Computed properties of Ta4N4SeS3 (I4mm)

Ta4N4SeS3 was built from TaNS (P4/nmm) by replacing 25% of the S by Se in an ordered pattern.

Structure relaxed by PBEsol in a DFT program. Relaxed separately: the machine-learned potential PET-OMat-S.

Computing times, on virtual CPUs of a shared Intel Xeon (Granite Rapids) server
Method | k-points | One run
PBEsol | 7×7×7 | 3.4 min on 1 CPU
PET-OMat-S | n/a | under 1 s on 1 CPU
One run is the wall time to compute the 12-atom cell from scratch, at fixed geometry with those k-points, plus any analysis of its bands, orbitals and charges, which differs between methods.

The formation energy's elemental references include the S8 molecule.

Property | PBEsol | PET-OMat-S
Formation energy (eV/atom) | −0.954 | −0.844
Volume per atom (Å³) | 12.84 | 13.24
Bulk modulus (GPa) | 217 | 193
Shear modulus (GPa) | 70 | 82
Debye temperature from elasticity (K) | 373 | 405

It has no band gap in PBEsol.

At 0 K, PBEsol finds no imaginary vibration at the zone centre. Its PBEsol energy of mixing from TaNS and TaNSe in the P4/nmm structure is +8 meV/atom.

The crystal is tetragonal (I4mm). Its primitive cell in POSCAR format:
Ta4N4SeS3
1.0
-3.553 3.553 0
-3.553 -3.553 0
3.553 0 6.1037
N Se S Ta
4 1 3 4
Direct
0.0011 0.4998 0.0008
0.4998 0.0011 0.0008
0.0011 0.0011 0.0008
0.4998 0.4998 0.0008
0.0576 0.0576 0.6152
0.559 0.559 0.618
0.4411 0.9411 0.3822
0.9411 0.4411 0.3822
0.839 0.839 0.1781
0.3432 0.3432 0.1864
0.6586 0.1586 0.8173
0.1586 0.6586 0.8173